Relaxed structures: HfZrS4

In HfZrS4, one Hf atom in 4 was replaced by Sb or Bi. All runs used one cell of 24 atoms, in which the atoms and the lattice relaxed.

HfZrS4 (P2/m), relaxed in r2SCAN+D3(BJ) (VASP):
{"group": "P2/m", "cell": {"a": 5.851, "b": 3.644, "c": 6.314, "beta": 90.01}, "sites": [["Hf", "1f", 0, 0.5, 0.5], ["S", "2m", 0.245, 0, 0.6636], ["S", "2n", 0.2463, 0.5, 0.17], ["Zr", "1a", 0, 0, 0]]}

Sb substituting for Hf in HfZrS4 (P2/m), 1 in 4, relaxed in r2SCAN+D3(BJ) (VASP):
{"group": "C2/m", "cell": {"a": 11.696, "b": 14.638, "c": 8.627, "beta": 132.59}, "sites": [["Hf", "2c", 0, 0, 0.5], ["Hf", "4h", 0, 0.2485, 0.5], ["S", "4i", 0.0424, 0, 0.8299], ["S", "4i", 0.0447, 0.5, 0.837], ["S", "8j", 0.0414, 0.2501, 0.8296], ["S", "8j", 0.2036, 0.1243, 0.6618], ["S", "8j", 0.2067, 0.3723, 0.6678], ["Sb", "2d", 0, 0.5, 0.5], ["Zr", "8j", 0.2479, 0.1258, 0.9956]]}

Sb substituting for Hf in HfZrS4 (P2/m), 1 in 4, relaxed in PBE+D3(BJ) (GPAW):
{"group": "C2/m", "cell": {"a": 11.428, "b": 14.544, "c": 8.507, "beta": 132.11}, "sites": [["Hf", "2c", 0, 0, 0.5], ["Hf", "4h", 0, 0.2484, 0.5], ["S", "4i", 0.0387, 0, 0.8314], ["S", "4i", 0.0417, 0.5, 0.8395], ["S", "8j", 0.0375, 0.2502, 0.8308], ["S", "8j", 0.2092, 0.1242, 0.663], ["S", "8j", 0.2123, 0.3719, 0.6698], ["Sb", "2d", 0, 0.5, 0.5], ["Zr", "8j", 0.2476, 0.1259, 0.9952]]}

Bi substituting for Hf in HfZrS4 (P2/m), 1 in 4, relaxed in r2SCAN+D3(BJ) (VASP):
{"group": "C2/m", "cell": {"a": 11.432, "b": 14.833, "c": 8.558, "beta": 131.36}, "sites": [["Bi", "2c", 0, 0, 0.5], ["Hf", "2d", 0, 0.5, 0.5], ["Hf", "4h", 0, 0.2514, 0.5], ["S", "4i", 0.0395, 0.5, 0.8299], ["S", "4i", 0.0541, 0, 0.8642], ["S", "8j", 0.0408, 0.2483, 0.8298], ["S", "8j", 0.2021, 0.3761, 0.6581], ["S", "8j", 0.2176, 0.1367, 0.6784], ["Zr", "8j", 0.2484, 0.375, 0.9985]]}

Bi substituting for Hf in HfZrS4 (P2/m), 1 in 4, relaxed in PBE+D3(BJ) (GPAW):
{"group": "C2/m", "cell": {"a": 11.224, "b": 14.727, "c": 8.433, "beta": 130.93}, "sites": [["Bi", "2c", 0, 0, 0.5], ["Hf", "2d", 0, 0.5, 0.5], ["Hf", "4h", 0, 0.2516, 0.5], ["S", "4i", 0.037, 0.5, 0.8325], ["S", "4i", 0.0513, 0, 0.8666], ["S", "8j", 0.0379, 0.2481, 0.8322], ["S", "8j", 0.2067, 0.3761, 0.6579], ["S", "8j", 0.2222, 0.1367, 0.6793], ["Zr", "8j", 0.2484, 0.375, 0.998]]}
